Relaxed structures: MoN

In MoN, every Mo atom was replaced by Cr, Nb, Ta or W. Each began in the structure of MoN, and the atoms and the lattice relaxed within its symmetry.

CrN (P63/mmc), unstable to distortion according to a learned potential, relaxed in PBEsol (GPAW):
{"group": "P6_3/mmc", "cell": {"a": 2.669, "c": 5.104}, "sites": [["Cr", "2a", 0, 0, 0], ["N", "2d", "1/3", "2/3", 0.75]]}

CrN (P63/mmc), held on the lattice of MoN, spin-polarized, relaxed in PBEsol (GPAW):
{"group": "P6_3/mmc", "cell": {"a": 2.83, "c": 5.63}, "sites": [["Cr", "2a", 0, 0, 0], ["N", "2d", "1/3", "2/3", 0.75]]}
